Relaxed structures: Ti6Ni7Al16

One point defect at a time was put into Ti6Ni7Al16: Ni-on-Al antisite (12-fold site); Ti vacancy; Ni vacancy (site 1 of 2). The perfect cell has 29 atoms. Its lattice was held, and the atoms relaxed.

A neutral Ni-on-Al antisite (12-fold site) in Ti6Ni7Al16 (Fm-3m), 29-atom cell, relaxed in r2SCAN (our DFT code):
{"group": "R3m", "cell": {"a": 8.297, "c": 20.324}, "sites": [["Al", "3a", 0, 0, 0.1178], ["Al", "3a", 0, 0, 0.3377], ["Al", "3a", 0, 0, 0.8813], ["Al", "9b", 0.0157, 0.5078, 0.627], ["Al", "9b", 0.1008, 0.5504, 0.8868], ["Al", "9b", 0.1696, 0.3393, 0.7035], ["Al", "9b", 0.2185, 0.4369, 0.4445], ["Ni", "3a", 0, 0, 0.0001], ["Ni", "3a", 0, 0, 0.6724], ["Ni", "9b", 0.0002, 0.5001, 0.4997], ["Ni", "9b", 0.0054, 0.5027, 0.999], ["Ti", "9b", 0.0939, 0.5469, 0.2298], ["Ti", "9b", 0.213, 0.4259, 0.1066]]}

A neutral Ni-on-Al antisite (12-fold site) in Ti6Ni7Al16 (Fm-3m), 29-atom cell, relaxed in PBEsol (our DFT code):
{"group": "R3m", "cell": {"a": 8.283, "c": 20.289}, "sites": [["Al", "3a", 0, 0, 0.1177], ["Al", "3a", 0, 0, 0.3386], ["Al", "3a", 0, 0, 0.8814], ["Al", "9b", 0.0157, 0.5078, 0.6269], ["Al", "9b", 0.0986, 0.5493, 0.8864], ["Al", "9b", 0.1693, 0.3386, 0.7033], ["Al", "9b", 0.2172, 0.4344, 0.4449], ["Ni", "3a", 0, 0, 0.0001], ["Ni", "3a", 0, 0, 0.6713], ["Ni", "9b", 0.0002, 0.5001, 0.4996], ["Ni", "9b", 0.0055, 0.5027, 0.9989], ["Ti", "9b", 0.096, 0.548, 0.2299], ["Ti", "9b", 0.2137, 0.4273, 0.1069]]}

A neutral Ni-on-Al antisite (12-fold site) in Ti6Ni7Al16 (Fm-3m), 29-atom cell, relaxed in BEEF-vdW (VASP):
{"group": "R3m", "cell": {"a": 8.364, "c": 20.487}, "sites": [["Al", "3a", 0, 0, 0.1179], ["Al", "3a", 0, 0, 0.3382], ["Al", "3a", 0, 0, 0.8812], ["Al", "9b", 0.0155, 0.5078, 0.6269], ["Al", "9b", 0.0999, 0.55, 0.8867], ["Al", "9b", 0.1696, 0.3393, 0.7034], ["Al", "9b", 0.2176, 0.4351, 0.4448], ["Ni", "3a", 0, 0, 0.0002], ["Ni", "3a", 0, 0, 0.6721], ["Ni", "9b", 0.0002, 0.5001, 0.4996], ["Ni", "9b", 0.006, 0.503, 0.999], ["Ti", "9b", 0.0951, 0.5476, 0.2294], ["Ti", "9b", 0.2136, 0.4272, 0.1069]]}

A neutral Ti vacancy in Ti6Ni7Al16 (Fm-3m), 29-atom cell, relaxed in r2SCAN (our DFT code):
{"group": "I4mm", "cell": {"a": 8.297, "c": 11.734}, "sites": [["Al", "8d", 0, 0.2368, 0.1164], ["Al", "8d", 0, 0.244, 0.8793], ["Al", "8d", 0, 0.2946, 0.3389], ["Al", "8d", 0, 0.3289, 0.6624], ["Ni", "2a", 0, 0, 0.9937], ["Ni", "4b", 0, 0.5, 0.4962], ["Ni", "8c", 0.2466, 0.2466, 0.7477], ["Ti", "2a", 0, 0, 0.685], ["Ti", "8c", 0.1905, 0.1905, 0.5081]]}

A neutral Ti vacancy in Ti6Ni7Al16 (Fm-3m), 29-atom cell, relaxed in PBEsol (our DFT code):
{"group": "I4mm", "cell": {"a": 8.283, "c": 11.714}, "sites": [["Al", "8d", 0, 0.2367, 0.1159], ["Al", "8d", 0, 0.2453, 0.8791], ["Al", "8d", 0, 0.2867, 0.3401], ["Al", "8d", 0, 0.3278, 0.6617], ["Ni", "2a", 0, 0, 0.9925], ["Ni", "4b", 0, 0.5, 0.4956], ["Ni", "8c", 0.2465, 0.2465, 0.7473], ["Ti", "2a", 0, 0, 0.6861], ["Ti", "8c", 0.1903, 0.1903, 0.509]]}

A neutral Ti vacancy in Ti6Ni7Al16 (Fm-3m), 29-atom cell, relaxed in BEEF-vdW (VASP):
{"group": "I4mm", "cell": {"a": 8.364, "c": 11.828}, "sites": [["Al", "8d", 0, 0.2371, 0.1159], ["Al", "8d", 0, 0.2451, 0.879], ["Al", "8d", 0, 0.2888, 0.3398], ["Al", "8d", 0, 0.3287, 0.6622], ["Ni", "2a", 0, 0, 0.9926], ["Ni", "4b", 0, 0.5, 0.4955], ["Ni", "8c", 0.2467, 0.2467, 0.7475], ["Ti", "2a", 0, 0, 0.6856], ["Ti", "8c", 0.1893, 0.1893, 0.5087]]}

A neutral Ni vacancy (site 1 of 2) in Ti6Ni7Al16 (Fm-3m), 29-atom cell, relaxed in r2SCAN (our DFT code):
{"group": "Fm-3m", "cell": {"a": 11.734}, "sites": [["Al", "32f", 0.1169, 0.1169, 0.1169], ["Al", "32f", 0.1633, 0.1633, 0.3367], ["Ni", "24d", 0, 0.25, 0.25], ["Ti", "24e", 0, 0, 0.3172]]}

A neutral Ni vacancy (site 1 of 2) in Ti6Ni7Al16 (Fm-3m), 29-atom cell, relaxed in PBEsol (our DFT code):
{"group": "Fm-3m", "cell": {"a": 11.714}, "sites": [["Al", "32f", 0.1166, 0.1166, 0.1166], ["Al", "32f", 0.1625, 0.1625, 0.3375], ["Ni", "24d", 0, 0.25, 0.25], ["Ti", "24e", 0, 0, 0.318]]}

A neutral Ni vacancy (site 1 of 2) in Ti6Ni7Al16 (Fm-3m), 29-atom cell, relaxed in BEEF-vdW (VASP):
{"group": "Fm-3m", "cell": {"a": 11.828}, "sites": [["Al", "32f", 0.1163, 0.1163, 0.1163], ["Al", "32f", 0.1631, 0.1631, 0.3369], ["Ni", "24d", 0, 0.25, 0.25], ["Ti", "24e", 0, 0, 0.3179]]}
